Ce2O2Te (P-3m1)

This crystal was built from Sm2O2S (P-3m1) by replacing Sm by Ce, then replacing S by Te.

We optimised the atoms and lattice with plane-wave PBEsol in VASP, keeping the symmetry. For comparison we relaxed it with LDA+U (our DFT code; an effective U of 4.5 eV on Ce f (orthogonalised atomic orbitals)), the machine-learned potential MACE-MPA-0 and r2SCAN (VASP).

Computing times, on virtual CPUs of a shared AMD EPYC server
Method | k-points | One run
PBEsol (VASP) | 11×11×6 | not given
LDA+U (our DFT code) | 11×11×6 | 60 s on 1 CPU
r2SCAN (VASP) | 11×11×6 | not given
HSE06 (our DFT code) | 9×9×5 | 5.9 min on 16 CPUs
MACE-MPA-0 | n/a | under 1 s on 1 CPU
One run is the wall time to compute the 5-atom cell from scratch, at fixed geometry with those k-points, plus any analysis of its bands, orbitals and charges, which differs between methods.

Spin-orbit coupling is left out of the properties listed below, though the crystal holds Te. The density of states is a broadened average over interpolated bands, and can be 20% or more from the value at the Fermi level itself. Bulk Ce2O2Te was computed with parallel spins. At its relaxed geometry under PBEsol, the lower of two antiparallel starts ends within 15 meV per magnetic atom, so the true order is left open.

The crystal is trigonal (P-3m1). Its primitive cell in POSCAR format:
Ce2O2Te
1.0
3.9834 0 0
-1.9917 3.4497 0
0 0 7.3479
O Te Ce
2 1 2
Direct
0.3333 0.6667 0.6196
0.6667 0.3333 0.3804
0 0 0
0.3333 0.6667 0.3043
0.6667 0.3333 0.6957

Property | PBEsol | LDA+U | MACE-MPA-0 | r2SCAN
Band gap (eV) | 0.00 | 0.75 | n/a | n/a
Formation energy (eV/atom) | −2.802 | n/a | −2.895 | −3.153
Spin moment per atom (μB) | 0.40 | 0.40 | n/a | 0.40
Volume per atom (Å³) | 20.19 | 20.84 | 20.97 | 21.67
Bulk modulus (GPa) | n/a | n/a | 79 | n/a
Density of states at E_F (states/eV per atom) | 2.29 | n/a | n/a | n/a

It has no band gap in PBEsol, and the states at the Fermi level are mainly Ce f. r2SCAN in our DFT code has no result, as it didn't converge within the allowed steps.

A sample of this composition has been made, with a cell that fits I4/mmm (Weber et al., 1999).

At 0 K, PBEsol finds no imaginary vibration at the zone centre.